Relaxed structures: Ge2SSe3

A uniaxial stress strained Ge2SSe3 along [001]. Positive strain is tensile. Indices refer to the conventional cell of the ordered crystal (C2). On the tetragonal axes of the simpler crystal in which S and Se aren't told apart, [001] is of the type <100>. The atoms and the rest of the lattice relaxed, so that the only stress is the imposed one.

Ge2SSe3 (C2), relaxed in PBE:
{"group": "C2", "cell": {"a": 11.1, "b": 6.075, "c": 5.953, "beta": 121.09}, "sites": [["Ge", "4c", 0.1238, 0.1222, 0.3782], ["S", "2b", 0, 0.9084, 0.5], ["Se", "2a", 0, 0.3551, 0], ["Se", "4c", 0.2491, 0.8711, 0.2615]]}

Ge2SSe3 (C2), -1.6% uniaxial strain along [001], relaxed in PBE:
{"group": "C2", "cell": {"a": 11.151, "b": 6.038, "c": 5.857, "beta": 120.44}, "sites": [["Ge", "4c", 0.1243, 0.1221, 0.3787], ["S", "2b", 0, 0.9061, 0.5], ["Se", "2a", 0, 0.3578, 0], ["Se", "4c", 0.2488, 0.871, 0.2568]]}

Ge2SSe3 (C2), -1.6% uniaxial strain along [001], relaxed in r2SCAN:
{"group": "C2", "cell": {"a": 11.044, "b": 5.903, "c": 5.754, "beta": 120.35}, "sites": [["Ge", "4c", 0.124, 0.1217, 0.3788], ["S", "2b", 0, 0.9016, 0.5], ["Se", "2a", 0, 0.3613, 0], ["Se", "4c", 0.2489, 0.8718, 0.254]]}

Ge2SSe3 (C2), -0.8% uniaxial strain along [001], relaxed in PBE:
{"group": "C2", "cell": {"a": 11.125, "b": 6.056, "c": 5.905, "beta": 120.76}, "sites": [["Ge", "4c", 0.124, 0.1221, 0.3785], ["S", "2b", 0, 0.9073, 0.5], ["Se", "2a", 0, 0.3565, 0], ["Se", "4c", 0.2489, 0.871, 0.2592]]}

Ge2SSe3 (C2), -0.8% uniaxial strain along [001], relaxed in r2SCAN:
{"group": "C2", "cell": {"a": 11.01, "b": 5.926, "c": 5.801, "beta": 120.71}, "sites": [["Ge", "4c", 0.1238, 0.1218, 0.3786], ["S", "2b", 0, 0.9029, 0.5], ["Se", "2a", 0, 0.3599, 0], ["Se", "4c", 0.249, 0.8719, 0.2563]]}

Ge2SSe3 (C2), +0.8% uniaxial strain along [001], relaxed in PBE:
{"group": "C2", "cell": {"a": 11.077, "b": 6.094, "c": 6.0, "beta": 121.41}, "sites": [["Ge", "4c", 0.1235, 0.1222, 0.3779], ["S", "2b", 0, 0.9096, 0.5], ["Se", "2a", 0, 0.3537, 0], ["Se", "4c", 0.2491, 0.8711, 0.2639]]}

Ge2SSe3 (C2), +0.8% uniaxial strain along [001], relaxed in r2SCAN:
{"group": "C2", "cell": {"a": 10.945, "b": 5.97, "c": 5.894, "beta": 121.41}, "sites": [["Ge", "4c", 0.1234, 0.1218, 0.3781], ["S", "2b", 0, 0.9053, 0.5], ["Se", "2a", 0, 0.3569, 0], ["Se", "4c", 0.2492, 0.872, 0.2609]]}

Ge2SSe3 (C2), +1.6% uniaxial strain along [001], relaxed in PBE:
{"group": "C2", "cell": {"a": 11.056, "b": 6.112, "c": 6.048, "beta": 121.73}, "sites": [["Ge", "4c", 0.1233, 0.1223, 0.3776], ["S", "2b", 0, 0.9108, 0.5], ["Se", "2a", 0, 0.3523, 0], ["Se", "4c", 0.2492, 0.8712, 0.2662]]}

Ge2SSe3 (C2), +1.6% uniaxial strain along [001], relaxed in r2SCAN:
{"group": "C2", "cell": {"a": 10.915, "b": 5.991, "c": 5.941, "beta": 121.77}, "sites": [["Ge", "4c", 0.1231, 0.1219, 0.3778], ["S", "2b", 0, 0.9066, 0.5], ["Se", "2a", 0, 0.3555, 0], ["Se", "4c", 0.2493, 0.872, 0.2631]]}

Ge2SSe3 (C2), +1.6% uniaxial strain along [001], other dimensions held, relaxed in PBE:
{"group": "C2", "cell": {"a": 11.148, "b": 6.075, "c": 6.048, "beta": 121.49}, "sites": [["Ge", "4c", 0.1229, 0.1222, 0.3773], ["S", "2b", 0, 0.9103, 0.5], ["Se", "2a", 0, 0.3531, 0], ["Se", "4c", 0.249, 0.871, 0.2664]]}

Ge2SSe3 (C2), +1.6% uniaxial strain along [001], other dimensions held, relaxed in r2SCAN:
{"group": "C2", "cell": {"a": 11.022, "b": 5.948, "c": 5.941, "beta": 121.48}, "sites": [["Ge", "4c", 0.1227, 0.1218, 0.3776], ["S", "2b", 0, 0.9058, 0.5], ["Se", "2a", 0, 0.3564, 0], ["Se", "4c", 0.2492, 0.8721, 0.2634]]}
